Relaxed structures from a DFT study of Ni on In's site in InN (P63mc)

They can include metastable forms and reference structures, such as a clean host or a free molecule. Learned potentials proposed many of the starting structures, and made any amorphous part.

A periodic cell (In35N36Ni, charge -1, atomic moments summing to 1.9 μB), relaxed in r2SCAN:
72
Lattice="10.6423 0 0 5.3212 9.2165 0 0 0 11.4437" pbc="T T T"
N 10.634 2.05 1.998
N 3.548 2.045 2.151
N 7.09 2.049 2.158
N 5.317 5.116 2.164
N 8.862 5.121 2.157
N 12.415 5.12 2.158
N 7.093 8.185 2.153
N 10.643 8.191 2.16
N 14.188 8.19 2.159
In 1.735 1.042 2.781
In 5.32 1.025 2.845
In 8.902 1.046 2.787
In 3.54 4.089 2.847
In 7.095 4.093 2.85
In 10.637 4.055 2.788
In 5.318 7.168 2.846
In 8.866 7.165 2.845
In 12.419 7.165 2.846
N 1.773 1.03 4.973
N 5.329 1.031 5.022
N 8.879 1.03 4.98
N 3.549 4.099 5.023
N 7.1 4.098 5.026
N 10.649 4.095 4.98
N 5.323 7.173 5.021
N 8.874 7.17 5.021
N 12.425 7.171 5.025
In 3.542 2.045 5.705
In 7.116 2.046 5.713
In 10.647 2.053 5.693
In 5.325 5.125 5.713
In 8.886 5.116 5.71
In 12.408 5.118 5.714
In 7.1 8.209 5.702
In 10.649 8.198 5.713
In 14.196 8.214 5.714
N 3.542 2.036 7.882
N 7.114 2.038 7.891
N 10.654 2.046 7.85
N 5.319 5.116 7.884
N 8.882 5.11 7.885
N 12.403 5.112 7.892
N 7.098 8.194 7.876
N 10.645 8.19 7.883
N 14.191 8.21 7.893
In 1.757 1.024 8.616
In 5.326 1.024 8.58
In 8.905 1.044 8.637
In 3.541 4.087 8.574
In 7.099 4.093 8.575
In 10.639 4.063 8.634
In 5.322 7.169 8.573
In 8.869 7.163 8.579
In 12.421 7.166 8.583
N 3.548 4.094 10.743
N 7.097 4.107 10.743
N 5.328 7.169 10.742
N 8.878 7.164 10.748
N 5.347 1.038 10.751
N 1.7 1.056 10.776
N 9.003 1.113 10.806
N 10.639 3.979 10.803
N 12.441 7.173 10.755
In 3.522 2.035 11.418
In 7.16 2.055 11.428
Ni 10.705 2.056 11.42
In 5.32 5.123 11.434
In 8.902 5.092 11.425
In 12.392 5.093 11.427
In 7.097 8.22 11.42
In 10.653 8.197 11.429
In 14.224 8.254 11.427

A periodic cell (In35N36Ni, charge +1, atomic moments summing to 1.8 μB), relaxed in r2SCAN:
72
Lattice="10.6423 0 0 5.3212 9.2165 0 0 0 11.4437" pbc="T T T"
N 10.65 2.051 1.949
N 7.098 2.051 2.149
N 3.553 2.048 2.152
N 5.321 5.116 2.162
N 8.865 5.123 2.151
N 12.424 5.121 2.151
N 7.098 8.183 2.152
N 10.649 8.193 2.164
N 14.197 8.189 2.151
In 1.756 1.027 2.788
In 8.885 1.029 2.798
In 10.639 4.077 2.789
In 5.325 1.022 2.855
In 3.546 4.093 2.861
In 7.098 4.096 2.859
In 5.325 7.165 2.858
In 8.872 7.167 2.853
In 12.418 7.167 2.855
N 1.775 1.029 4.967
N 5.33 1.032 5.027
N 8.884 1.031 4.972
N 3.55 4.096 5.03
N 7.105 4.098 5.028
N 10.65 4.093 4.967
N 5.329 7.174 5.027
N 8.875 7.171 5.026
N 12.429 7.17 5.027
In 3.542 2.044 5.711
In 7.116 2.048 5.711
In 10.654 2.054 5.68
In 5.328 5.123 5.711
In 8.889 5.118 5.708
In 12.411 5.117 5.711
In 7.103 8.208 5.708
In 10.651 8.197 5.713
In 14.201 8.209 5.71
N 10.646 2.045 7.837
N 3.531 2.032 7.898
N 7.113 2.034 7.897
N 5.319 5.114 7.882
N 8.886 5.108 7.893
N 12.397 5.109 7.898
N 7.096 8.206 7.893
N 10.644 8.19 7.884
N 14.191 8.207 7.896
In 1.741 1.036 8.607
In 5.323 1.019 8.569
In 8.906 1.04 8.597
In 3.543 4.091 8.563
In 7.097 4.095 8.563
In 10.639 4.054 8.608
In 5.323 7.165 8.564
In 8.871 7.166 8.569
In 12.416 7.167 8.57
N 3.551 4.096 10.735
N 7.101 4.105 10.734
N 5.332 7.165 10.735
N 8.875 7.172 10.746
N 5.335 1.038 10.751
N 1.613 1.113 10.812
N 9.05 1.126 10.802
N 10.642 3.91 10.809
N 12.436 7.171 10.751
In 3.523 2.063 11.437
In 7.143 2.074 11.434
Ni 10.649 2.051 11.437
In 5.329 5.123 11.439
In 8.886 5.1 11.433
In 12.416 5.091 11.436
In 7.084 8.214 11.434
In 10.652 8.198 11.441
In 14.234 8.218 11.435

A periodic cell (In35N36Ni, charge +1, atomic moments summing to 3.4 μB), relaxed in r2SCAN:
72
Lattice="10.6423 0 0 5.3212 9.2165 0 0 0 11.4437" pbc="T T T"
N 10.644 2.043 1.973
N 3.553 2.046 2.155
N 7.092 2.047 2.156
N 5.323 5.118 2.165
N 8.868 5.115 2.157
N 12.423 5.117 2.155
N 7.097 8.186 2.155
N 10.644 8.187 2.163
N 14.192 8.185 2.157
In 1.751 1.035 2.783
In 5.318 1.022 2.845
In 8.89 1.036 2.786
In 10.645 4.064 2.786
In 8.864 7.161 2.845
In 12.419 7.162 2.846
In 3.548 4.09 2.85
In 7.094 4.091 2.853
In 5.323 7.167 2.85
N 1.775 1.03 4.969
N 5.327 1.03 5.022
N 8.881 1.031 4.971
N 3.553 4.099 5.024
N 7.105 4.099 5.027
N 10.65 4.092 4.971
N 5.328 7.175 5.025
N 8.873 7.169 5.021
N 12.424 7.17 5.023
In 3.543 2.049 5.71
In 7.116 2.046 5.712
In 10.652 2.053 5.686
In 5.329 5.127 5.717
In 8.893 5.117 5.714
In 12.414 5.12 5.715
In 7.104 8.212 5.71
In 10.65 8.197 5.716
In 14.198 8.213 5.711
N 10.648 2.045 7.836
N 3.539 2.039 7.886
N 7.114 2.037 7.889
N 5.327 5.12 7.882
N 8.89 5.109 7.891
N 12.406 5.111 7.888
N 7.101 8.21 7.887
N 10.645 8.191 7.884
N 14.191 8.207 7.887
In 1.744 1.042 8.619
In 5.32 1.024 8.58
In 8.903 1.038 8.615
In 3.546 4.094 8.576
In 7.099 4.092 8.578
In 10.648 4.053 8.621
In 5.322 7.17 8.575
In 8.866 7.162 8.583
In 12.418 7.162 8.581
N 3.562 4.104 10.739
N 7.102 4.104 10.742
N 5.332 7.173 10.739
N 5.328 1.037 10.752
N 1.644 1.111 10.799
N 9.007 1.104 10.796
N 10.655 3.944 10.801
N 8.87 7.167 10.752
N 12.434 7.168 10.752
Ni 10.652 2.05 11.436
In 3.519 2.061 11.428
In 7.142 2.058 11.429
In 5.331 5.126 11.433
In 8.9 5.085 11.428
In 12.41 5.088 11.426
In 7.085 8.229 11.428
In 10.652 8.195 11.433
In 14.22 8.229 11.429

A periodic cell (In35N36Ni, charge +3), relaxed in r2SCAN:
72
Lattice="10.6423 0 0 5.3212 9.2165 0 0 0 11.4437" pbc="T T T"
In 10.641 8.192 0
N 10.65 2.028 1.824
N 3.553 2.051 2.142
N 7.091 2.054 2.137
N 8.864 5.114 2.131
N 12.424 5.114 2.132
N 7.094 8.185 2.142
N 14.195 8.183 2.14
N 5.322 5.122 2.162
N 10.644 8.188 2.163
In 1.789 1.012 2.785
In 8.852 1.012 2.784
In 10.641 4.103 2.778
In 8.874 7.165 2.849
In 5.324 1.015 2.856
In 3.549 4.095 2.861
In 7.093 4.095 2.859
In 5.322 7.168 2.861
In 12.41 7.164 2.852
N 1.766 1.032 4.949
N 8.883 1.033 4.947
N 10.645 4.084 4.946
N 5.324 1.033 5.023
N 3.547 4.096 5.028
N 7.107 4.096 5.027
N 5.327 7.182 5.03
N 8.866 7.169 5.022
N 12.428 7.168 5.023
In 3.538 2.045 5.703
In 7.112 2.045 5.703
In 10.647 2.047 5.665
In 5.326 5.125 5.69
In 8.885 5.116 5.701
In 12.408 5.114 5.7
In 7.099 8.21 5.705
In 10.646 8.196 5.699
In 14.193 8.209 5.704
N 10.635 2.046 7.826
N 3.52 2.032 7.898
N 7.109 2.03 7.898
N 5.316 5.118 7.859
N 8.882 5.105 7.898
N 12.391 5.107 7.895
N 7.088 8.218 7.904
N 10.635 8.186 7.869
N 14.184 8.215 7.898
In 5.316 1.013 8.549
In 3.549 4.097 8.542
In 7.081 4.095 8.543
In 5.314 7.16 8.546
In 8.902 1.046 8.572
In 1.728 1.052 8.576
In 10.639 4.051 8.565
In 8.868 7.17 8.555
In 12.403 7.171 8.55
N 5.323 1.024 10.734
N 3.559 4.099 10.713
N 7.092 4.098 10.712
N 5.322 7.171 10.717
N 8.867 7.169 10.735
N 12.42 7.167 10.734
N 9.104 1.168 10.84
N 10.653 3.809 10.817
N 1.532 1.187 10.853
Ni 10.637 2.049 11.427
In 3.546 2.087 11.439
In 7.105 2.086 11.433
In 5.328 5.126 11.441
In 8.85 5.097 11.424
In 12.445 5.094 11.426
In 7.065 8.185 11.437
In 14.223 8.187 11.435

A periodic cell (In35N36Ni, charge -3), relaxed in r2SCAN:
72
Lattice="10.6423 0 0 5.3212 9.2165 0 0 0 11.4437" pbc="T T T"
N 10.644 1.963 1.926
N 8.886 5.091 2.134
N 12.419 5.096 2.139
N 3.562 2.046 2.172
N 7.091 2.039 2.171
N 5.333 5.125 2.171
N 7.108 8.178 2.162
N 10.646 8.182 2.164
N 14.182 8.169 2.166
In 10.654 3.988 2.747
In 1.741 1.034 2.804
In 8.908 1.026 2.798
In 3.552 4.091 2.847
In 7.109 4.087 2.844
In 8.872 7.137 2.831
In 12.414 7.139 2.839
In 5.323 1.013 2.858
In 5.326 7.179 2.858
N 1.787 1.025 5
N 5.327 1.024 5.034
N 8.868 1.023 4.993
N 3.562 4.1 5.022
N 7.098 4.097 5.019
N 10.651 4.078 4.951
N 5.326 7.178 5.037
N 8.872 7.164 5.011
N 12.422 7.164 5.017
In 3.546 2.049 5.718
In 7.112 2.047 5.714
In 10.649 2.042 5.687
In 5.332 5.13 5.719
In 8.895 5.107 5.691
In 12.41 5.108 5.693
In 7.108 8.209 5.724
In 10.647 8.188 5.711
In 14.19 8.209 5.723
N 10.641 2.061 7.843
N 3.549 2.058 7.892
N 7.1 2.057 7.887
N 5.331 5.144 7.89
N 8.877 5.125 7.862
N 12.425 5.124 7.863
N 7.104 8.233 7.907
N 10.646 8.197 7.879
N 14.189 8.227 7.904
In 5.322 1.028 8.586
In 1.747 1.076 8.646
In 8.89 1.066 8.645
In 3.554 4.109 8.58
In 7.104 4.106 8.576
In 10.649 4.088 8.614
In 5.326 7.196 8.585
In 8.869 7.169 8.588
In 12.419 7.167 8.584
N 3.582 4.125 10.747
N 7.097 4.109 10.744
N 5.315 1.025 10.752
N 8.922 1.108 10.818
N 1.689 1.17 10.827
N 10.675 3.898 10.76
N 5.329 7.214 10.752
N 8.859 7.163 10.752
N 12.426 7.162 10.75
Ni 10.629 1.975 11.386
In 3.534 2.068 11.44
In 7.109 2.054 11.438
In 8.938 5.06 11.394
In 12.383 5.069 11.399
In 5.344 5.164 11.44
In 10.642 8.184 11.429
In 7.096 8.281 11.434
In 14.194 8.255 11.438

A periodic cell (In35N36Ni, charge -3, atomic moments summing to 1.8 μB), relaxed in r2SCAN:
72
Lattice="10.6423 0 0 5.3212 9.2165 0 0 0 11.4437" pbc="T T T"
N 10.646 2.013 2.026
N 8.873 5.113 2.146
N 12.419 5.112 2.147
N 3.551 2.041 2.16
N 7.099 2.04 2.157
N 5.325 5.112 2.167
N 7.1 8.176 2.159
N 10.648 8.189 2.159
N 14.192 8.175 2.16
In 1.741 1.027 2.8
In 5.325 1.022 2.845
In 8.906 1.027 2.799
In 10.645 4.034 2.777
In 3.544 4.085 2.847
In 7.104 4.085 2.845
In 8.872 7.156 2.841
In 12.419 7.154 2.845
In 5.324 7.163 2.853
N 1.778 1.022 4.989
N 5.326 1.027 5.023
N 8.873 1.021 4.988
N 3.551 4.092 5.022
N 7.1 4.091 5.019
N 10.648 4.086 4.968
N 5.325 7.167 5.027
N 8.871 7.167 5.017
N 12.421 7.167 5.021
In 3.542 2.041 5.717
In 7.114 2.041 5.715
In 10.648 2.046 5.691
In 5.328 5.118 5.713
In 8.887 5.112 5.699
In 12.41 5.113 5.703
In 7.102 8.204 5.715
In 10.647 8.193 5.712
In 14.195 8.204 5.716
N 10.648 2.06 7.847
N 3.541 2.04 7.892
N 7.115 2.04 7.89
N 5.326 5.12 7.883
N 8.879 5.122 7.87
N 12.416 5.122 7.876
N 7.098 8.211 7.889
N 10.648 8.195 7.882
N 14.198 8.212 7.891
In 1.744 1.043 8.637
In 5.327 1.027 8.582
In 8.907 1.044 8.639
In 3.546 4.094 8.573
In 7.105 4.094 8.57
In 10.644 4.085 8.61
In 5.326 7.171 8.578
In 8.869 7.169 8.578
In 12.424 7.171 8.579
N 3.551 4.1 10.742
N 7.101 4.1 10.739
N 5.328 7.162 10.746
N 8.863 7.182 10.746
N 12.437 7.183 10.749
N 5.328 1.043 10.754
N 1.671 1.08 10.8
N 8.99 1.081 10.802
N 10.645 4.04 10.758
In 3.504 2.043 11.428
In 7.159 2.044 11.425
Ni 10.662 2.099 11.434
In 5.329 5.117 11.437
In 8.899 5.109 11.412
In 12.395 5.108 11.413
In 7.082 8.242 11.428
In 10.649 8.2 11.427
In 14.222 8.244 11.43

A periodic cell (In35N36Ni, charge -2, atomic moments summing to 1.2 μB), relaxed in r2SCAN:
72
Lattice="10.6423 0 0 5.3212 9.2165 0 0 0 11.4437" pbc="T T T"
N 10.644 2.018 2.015
N 8.87 5.111 2.149
N 3.55 2.039 2.159
N 7.098 2.039 2.158
N 5.323 5.109 2.165
N 12.419 5.112 2.15
N 7.098 8.175 2.16
N 10.645 8.188 2.16
N 14.19 8.173 2.162
In 1.739 1.029 2.795
In 5.323 1.022 2.845
In 8.906 1.028 2.793
In 10.644 4.036 2.776
In 3.543 4.084 2.846
In 7.103 4.084 2.845
In 8.871 7.155 2.841
In 12.417 7.155 2.844
In 5.323 7.16 2.852
N 1.779 1.023 4.985
N 5.328 1.028 5.024
N 8.877 1.023 4.985
N 3.552 4.093 5.022
N 7.103 4.092 5.021
N 10.65 4.088 4.969
N 5.327 7.168 5.027
N 8.873 7.167 5.018
N 12.423 7.168 5.021
In 3.542 2.041 5.715
In 7.116 2.041 5.715
In 10.649 2.048 5.691
In 5.329 5.118 5.713
In 8.889 5.112 5.701
In 12.411 5.114 5.704
In 7.102 8.206 5.714
In 10.648 8.194 5.712
In 14.196 8.207 5.716
N 10.648 2.059 7.845
N 3.539 2.04 7.891
N 7.114 2.039 7.892
N 5.325 5.119 7.883
N 8.878 5.122 7.873
N 12.413 5.121 7.877
N 7.096 8.209 7.888
N 10.646 8.194 7.882
N 14.196 8.21 7.89
In 1.744 1.041 8.634
In 5.325 1.027 8.583
In 8.908 1.044 8.636
In 3.545 4.094 8.574
In 7.104 4.095 8.572
In 10.643 4.084 8.613
In 5.324 7.17 8.578
In 8.867 7.171 8.581
In 12.423 7.171 8.581
N 3.55 4.102 10.743
N 7.104 4.101 10.741
N 5.329 7.162 10.746
N 8.865 7.184 10.748
N 12.436 7.185 10.75
N 5.331 1.044 10.754
N 1.672 1.08 10.8
N 8.993 1.077 10.803
N 10.645 4.039 10.765
In 3.507 2.044 11.427
In 7.16 2.044 11.426
Ni 10.668 2.096 11.426
In 5.329 5.117 11.435
In 8.9 5.112 11.415
In 12.394 5.111 11.416
In 7.082 8.24 11.427
In 10.649 8.201 11.428
In 14.222 8.241 11.43

A periodic cell (In35N36Ni, charge -2, atomic moments summing to 2.6 μB), relaxed in r2SCAN:
72
Lattice="10.6423 0 0 5.3212 9.2165 0 0 0 11.4437" pbc="T T T"
N 10.635 2.05 2.007
N 3.549 2.046 2.153
N 7.091 2.05 2.159
N 5.319 5.118 2.164
N 8.863 5.122 2.156
N 12.417 5.122 2.158
N 7.095 8.185 2.154
N 10.644 8.192 2.161
N 14.188 8.189 2.159
In 1.735 1.041 2.784
In 5.321 1.026 2.845
In 8.902 1.045 2.789
In 3.541 4.091 2.848
In 10.637 4.055 2.789
In 5.319 7.17 2.846
In 8.867 7.166 2.845
In 12.418 7.165 2.847
In 7.096 4.094 2.85
N 1.774 1.029 4.977
N 5.327 1.029 5.021
N 8.875 1.029 4.983
N 3.547 4.098 5.023
N 7.098 4.099 5.025
N 10.646 4.095 4.98
N 5.322 7.171 5.021
N 8.872 7.17 5.02
N 12.422 7.17 5.025
In 3.543 2.045 5.706
In 7.112 2.046 5.712
In 10.646 2.052 5.692
In 5.323 5.124 5.714
In 8.884 5.117 5.708
In 12.407 5.117 5.713
In 7.098 8.207 5.702
In 10.648 8.197 5.712
In 14.195 8.212 5.713
N 10.656 2.046 7.849
N 3.545 2.036 7.882
N 7.114 2.039 7.889
N 5.321 5.116 7.884
N 8.882 5.112 7.882
N 12.406 5.112 7.89
N 7.099 8.194 7.875
N 10.648 8.191 7.882
N 14.195 8.209 7.891
In 1.76 1.023 8.615
In 5.328 1.022 8.581
In 8.905 1.043 8.636
In 3.543 4.087 8.574
In 7.101 4.092 8.576
In 10.64 4.064 8.631
In 5.324 7.169 8.575
In 8.871 7.164 8.578
In 12.423 7.166 8.581
N 3.548 4.093 10.743
N 7.094 4.107 10.744
N 5.327 7.169 10.743
N 8.878 7.164 10.746
N 1.707 1.049 10.774
N 5.346 1.037 10.752
N 8.994 1.109 10.803
N 10.636 3.989 10.798
N 12.439 7.173 10.753
In 3.522 2.034 11.42
In 7.159 2.055 11.429
Ni 10.703 2.058 11.42
In 5.319 5.123 11.435
In 8.9 5.094 11.425
In 12.392 5.094 11.427
In 7.098 8.22 11.422
In 10.653 8.196 11.43
In 14.222 8.253 11.428

A periodic cell (In35N36Ni, atomic moments summing to 2.6 μB), relaxed in r2SCAN:
72
Lattice="10.6423 0 0 5.3212 9.2165 0 0 0 11.4437" pbc="T T T"
N 10.645 2.045 1.947
N 3.554 2.05 2.155
N 7.093 2.05 2.154
N 5.325 5.119 2.169
N 8.868 5.12 2.152
N 12.423 5.119 2.154
N 7.098 8.186 2.152
N 10.646 8.19 2.166
N 14.193 8.187 2.154
In 1.754 1.035 2.783
In 8.892 1.035 2.785
In 10.644 4.068 2.784
In 8.869 7.165 2.849
In 5.324 1.024 2.851
In 3.549 4.094 2.857
In 7.101 4.094 2.856
In 5.324 7.17 2.854
In 12.42 7.164 2.85
N 1.775 1.032 4.967
N 5.33 1.031 5.027
N 8.886 1.032 4.969
N 3.554 4.098 5.03
N 7.109 4.097 5.03
N 10.651 4.09 4.969
N 5.331 7.177 5.028
N 8.874 7.17 5.026
N 12.429 7.169 5.027
In 3.542 2.044 5.71
In 7.118 2.043 5.711
In 10.652 2.051 5.688
In 5.332 5.125 5.707
In 8.893 5.117 5.711
In 12.412 5.115 5.71
In 7.105 8.213 5.71
In 10.652 8.196 5.711
In 14.199 8.212 5.709
N 10.643 2.044 7.843
N 3.533 2.036 7.893
N 7.113 2.034 7.894
N 5.324 5.118 7.876
N 8.889 5.108 7.894
N 12.4 5.108 7.893
N 7.097 8.211 7.893
N 10.644 8.19 7.882
N 14.19 8.209 7.892
In 1.742 1.043 8.618
In 5.322 1.022 8.571
In 8.902 1.039 8.616
In 3.549 4.095 8.566
In 7.097 4.094 8.566
In 10.645 4.053 8.617
In 5.322 7.167 8.565
In 8.87 7.166 8.572
In 12.417 7.166 8.57
N 5.327 1.036 10.749
N 3.562 4.103 10.734
N 7.1 4.102 10.733
N 5.33 7.169 10.734
N 8.871 7.169 10.747
N 12.43 7.165 10.748
N 1.625 1.126 10.815
N 9.025 1.114 10.813
N 10.655 3.914 10.812
Ni 10.643 2.047 11.436
In 3.519 2.063 11.433
In 7.136 2.062 11.432
In 5.332 5.126 11.44
In 8.89 5.09 11.429
In 12.414 5.086 11.431
In 7.08 8.225 11.429
In 10.65 8.195 11.44
In 14.222 8.219 11.431

A periodic cell (In35N36Ni, charge +2, atomic moments summing to 1 μB), relaxed in r2SCAN:
72
Lattice="10.6423 0 0 5.3212 9.2165 0 0 0 11.4437" pbc="T T T"
In 8.874 5.102 -0.001
In 12.43 5.095 0.001
In 10.651 8.196 0.001
N 10.643 2.071 1.899
N 3.551 2.052 2.147
N 7.094 8.19 2.145
N 14.198 8.193 2.149
N 7.093 2.057 2.151
N 5.321 5.119 2.165
N 8.86 5.129 2.156
N 12.426 5.125 2.154
N 10.647 8.195 2.167
In 1.77 1.025 2.78
In 8.872 1.03 2.791
In 10.638 4.099 2.79
In 5.324 1.022 2.857
In 3.547 4.096 2.865
In 7.095 4.101 2.867
In 5.325 7.168 2.86
In 8.871 7.175 2.857
In 12.417 7.173 2.858
N 1.769 1.033 4.954
N 5.33 1.034 5.028
N 8.886 1.033 4.962
N 3.549 4.097 5.034
N 7.107 4.098 5.037
N 10.648 4.093 4.965
N 5.329 7.175 5.028
N 8.874 7.173 5.029
N 12.428 7.172 5.031
In 3.542 2.046 5.708
In 7.116 2.048 5.712
In 10.652 2.055 5.673
In 5.327 5.123 5.712
In 8.887 5.12 5.712
In 12.411 5.118 5.712
In 7.1 8.208 5.706
In 10.65 8.199 5.716
In 14.201 8.207 5.708
N 10.648 2.042 7.832
N 3.53 2.029 7.897
N 7.119 2.029 7.905
N 5.323 5.111 7.881
N 8.893 5.103 7.905
N 12.396 5.104 7.904
N 7.099 8.204 7.891
N 10.645 8.188 7.886
N 14.193 8.205 7.897
In 1.743 1.031 8.593
In 5.325 1.017 8.568
In 8.914 1.034 8.587
In 10.645 4.043 8.6
In 3.548 4.089 8.561
In 7.098 4.092 8.565
In 5.326 7.16 8.561
In 8.875 7.165 8.57
In 12.416 7.166 8.568
N 3.552 4.095 10.732
N 7.103 4.101 10.734
N 5.331 7.159 10.732
N 8.876 7.169 10.747
N 12.432 7.169 10.749
N 5.335 1.036 10.751
N 1.582 1.126 10.814
N 9.079 1.134 10.818
N 10.644 3.875 10.838
In 3.525 2.067 11.435
In 7.137 2.077 11.44
Ni 10.646 2.051 11.439
In 5.33 5.118 11.442
In 7.078 8.204 11.429
In 14.234 8.201 11.435

A periodic cell (In35N36Ni, charge +3), relaxed in r2SCAN:
72
Lattice="10.6423 0 0 5.3212 9.2165 0 0 0 11.4437" pbc="T T T"
In 3.771 2.186 0.088
In 7.097 7.916 0.081
N 11.148 1.773 0.927
N 7.122 2.055 2.108
N 5.325 5.116 2.128
N 8.872 5.09 2.108
N 12.433 5.096 2.107
N 10.671 8.174 2.141
N 14.223 8.19 2.104
N 3.608 2.035 2.185
N 10.816 1.952 2.154
N 7.135 8.149 2.177
In 8.78 0.956 2.846
In 7.093 4.094 2.839
In 10.655 4.205 2.846
In 12.449 7.15 2.813
In 5.398 0.987 2.855
In 3.557 4.113 2.862
In 5.312 7.148 2.858
In 8.936 7.118 2.852
In 1.999 0.892 2.983
N 5.358 1.009 5.005
N 8.883 1.017 4.971
N 3.565 4.099 5.01
N 7.106 4.094 4.994
N 10.661 4.099 4.973
N 5.336 7.16 5.005
N 8.904 7.151 5.003
N 12.441 7.163 4.976
N 1.822 1.001 5.103
In 10.636 2.06 5.618
In 3.631 2.074 5.693
In 7.114 2.059 5.694
In 5.342 5.115 5.699
In 8.873 5.107 5.693
In 12.439 5.13 5.69
In 7.121 8.116 5.692
In 10.675 8.179 5.697
In 14.203 8.179 5.687
N 10.613 2.062 7.793
N 14.194 8.183 7.847
N 3.561 2.048 7.89
N 7.084 2.047 7.855
N 5.317 5.114 7.864
N 8.858 5.117 7.853
N 12.419 5.119 7.851
N 7.101 8.168 7.89
N 10.646 8.184 7.862
In 1.75 1.03 8.174
In 5.336 1.002 8.547
In 8.855 1.011 8.495
In 3.542 4.108 8.535
In 7.088 4.092 8.541
In 10.642 4.107 8.495
In 5.306 7.155 8.533
In 8.893 7.152 8.548
In 12.42 7.165 8.545
N 5.317 1.011 10.726
N 8.886 1.075 10.662
N 3.52 4.095 10.711
N 7.058 4.115 10.713
N 10.617 4.064 10.66
N 5.312 7.192 10.708
N 8.887 7.168 10.725
N 12.432 7.168 10.717
Ni 10.299 2.255 11.022
In 7.136 2.075 11.385
In 5.3 5.133 11.411
In 8.869 5.064 11.387
In 12.379 5.106 11.382
In 10.668 8.179 11.426
In 14.195 8.245 11.38

A periodic cell (In35N36Ni, charge +3), relaxed in r2SCAN:
72
Lattice="10.6423 0 0 5.3212 9.2165 0 0 0 11.4437" pbc="T T T"
In 3.512 2.093 0.021
In 8.839 5.104 0.018
In 12.362 5.098 0.012
In 7.099 7.986 0.047
In 10.62 8.184 0.016
In 6.814 2.203 0.111
In 14.198 7.915 0.097
Ni 10.554 2.501 0.342
N 3.494 2.059 2.15
N 7.034 2.063 2.19
N 10.588 2.141 2.171
N 5.281 5.125 2.152
N 8.815 5.157 2.17
N 12.397 5.168 2.162
N 7.055 8.216 2.161
N 10.607 8.205 2.166
N 14.169 8.226 2.171
In 1.707 1.056 2.829
In 8.845 1.069 2.834
In 5.25 1.011 2.884
In 3.498 4.119 2.869
In 7.065 4.14 2.894
In 10.611 4.192 2.882
In 5.304 7.165 2.88
In 8.838 7.19 2.878
In 12.368 7.194 2.883
N 1.752 1.025 5.005
N 5.29 1.03 5.034
N 8.842 1.037 5.024
N 3.512 4.11 5.027
N 7.07 4.114 5.045
N 10.618 4.143 5.028
N 5.298 7.161 5.024
N 8.854 7.174 5.032
N 12.389 7.181 5.038
In 10.636 2.096 5.619
In 3.523 2.068 5.684
In 7.051 2.068 5.674
In 5.285 5.117 5.717
In 8.845 5.136 5.735
In 12.391 5.137 5.735
In 7.075 8.184 5.673
In 10.617 8.201 5.726
In 14.17 8.182 5.664
N 10.648 2.063 7.825
N 3.537 2.047 7.878
N 7.071 2.04 7.9
N 5.285 5.098 7.884
N 8.85 5.093 7.902
N 12.372 5.11 7.908
N 7.077 8.147 7.855
N 10.621 8.186 7.893
N 14.174 8.172 7.886
In 8.879 1.024 8.213
In 1.77 0.985 8.339
In 7.066 4.101 8.547
In 5.309 7.139 8.536
In 5.294 1.004 8.555
In 3.505 4.095 8.556
In 10.611 4.076 8.61
In 8.859 7.142 8.553
In 12.382 7.158 8.56
N 1.681 0.912 10.672
N 5.262 1.016 10.737
N 3.492 4.087 10.73
N 7.066 4.1 10.72
N 5.311 7.12 10.713
N 8.877 7.143 10.725
N 12.4 7.188 10.735
N 10.597 4.079 10.79
N 11.087 1.194 10.899
In 5.27 5.083 11.439

A periodic cell (In35N36Ni, charge +3, atomic moments summing to 1.6 μB), relaxed in r2SCAN:
72
Lattice="10.6423 0 0 5.3212 9.2165 0 0 0 11.4437" pbc="T T T"
N 11.069 1.787 0.979
N 3.582 2.033 2.127
N 10.764 1.98 2.149
N 7.113 2.055 2.106
N 5.32 5.114 2.12
N 8.865 5.098 2.105
N 12.431 5.086 2.115
N 7.124 8.162 2.117
N 10.67 8.173 2.128
N 14.224 8.186 2.112
In 5.361 0.997 2.828
In 3.565 4.09 2.845
In 7.083 4.096 2.83
In 5.334 7.147 2.838
In 8.909 7.141 2.826
In 12.444 7.146 2.814
In 8.679 0.905 2.916
In 10.64 4.298 2.908
In 2.04 0.861 2.976
N 5.35 1.013 4.986
N 8.888 1.018 5.013
N 3.565 4.087 5.001
N 7.104 4.095 4.984
N 10.658 4.093 5.013
N 5.344 7.163 4.995
N 8.896 7.158 4.984
N 12.445 7.159 4.976
N 1.817 1.002 5.071
In 10.665 2.043 5.661
In 3.611 2.061 5.709
In 7.098 2.066 5.7
In 5.337 5.116 5.695
In 8.858 5.12 5.697
In 12.454 5.127 5.703
In 7.12 8.137 5.708
In 10.674 8.181 5.685
In 14.214 8.164 5.705
N 10.659 2.038 7.841
N 8.858 5.115 7.849
N 3.569 2.038 7.884
N 7.095 2.048 7.853
N 5.318 5.113 7.862
N 12.427 5.114 7.864
N 7.111 8.165 7.88
N 10.66 8.176 7.851
N 14.203 8.179 7.864
In 1.792 1.005 8.401
In 5.344 0.995 8.541
In 8.862 1.013 8.487
In 3.552 4.093 8.545
In 7.088 4.092 8.542
In 10.64 4.108 8.476
In 5.324 7.153 8.546
In 8.901 7.154 8.543
In 12.428 7.16 8.555
N 5.342 1 10.713
N 8.893 1.07 10.675
N 3.533 4.064 10.72
N 7.08 4.104 10.712
N 10.622 4.078 10.665
N 5.35 7.197 10.72
N 8.902 7.161 10.714
N 12.458 7.157 10.726
Ni 10.309 2.277 10.933
In 3.648 2.063 11.427
In 7.112 2.063 11.38
In 5.315 5.129 11.402
In 8.85 5.108 11.386
In 12.409 5.098 11.393
In 7.135 8.125 11.413
In 10.68 8.172 11.407
In 14.223 8.231 11.387
